Relaxed structures: WSSe

A second layer was laid on a sheet of WSSe, in different stackings. The atoms and the in-plane lattice relaxed, and the threefold axis kept the layers from sliding.

A sheet of WSSe, relaxed in PBE+D3(BJ) (GPAW):
3
Lattice="3.2195 0 0 -1.6098 2.7882 0 0 0 16.2615" pbc="T T F"
Se 1.61 0.929 6.499
W 0 1.859 8.219
S 1.61 0.929 9.763

A sheet of WSSe, two layers, parallel, Se over W, relaxed in PBE+D3(BJ) (GPAW):
6
Lattice="3.2183 0 0 -1.6092 2.7871 0 0 0 22.4863" pbc="T T F"
Se 0 0 6.481
W 1.609 0.929 8.2
S 0 0 9.742
Se 1.609 0.929 12.744
W 0 1.858 14.46
S 1.609 0.929 16.005

A sheet of WSSe, two layers, parallel, Se over a hollow, relaxed in PBE+D3(BJ) (GPAW):
6
Lattice="3.2183 0 0 -1.6092 2.7872 0 0 0 22.4863" pbc="T T F"
Se 0 0 6.506
W 1.609 0.929 8.226
S 0 0 9.767
Se 0 1.858 12.718
W 0 0 14.436
S 0 1.858 15.98

A sheet of WSSe, two layers, turned 180°, Se over S, relaxed in PBE+D3(BJ) (GPAW):
6
Lattice="3.2167 0 0 -1.6084 2.7858 0 0 0 23.1863" pbc="T T F"
Se 0 0 6.558
W 1.608 0.929 8.278
S 0 0 9.821
Se 0 0 13.364
W 0 1.857 15.083
S 0 0 16.628

A sheet of WSSe, two layers, turned 180°, Se over a hollow, relaxed in PBE+D3(BJ) (GPAW):
6
Lattice="3.2197 0 0 -1.6099 2.7884 0 0 0 22.4863" pbc="T T F"
Se 0 0 6.453
W 1.61 0.929 8.173
S 0 0 9.713
Se 0 1.859 12.772
W 1.61 0.929 14.488
S 0 1.859 16.032
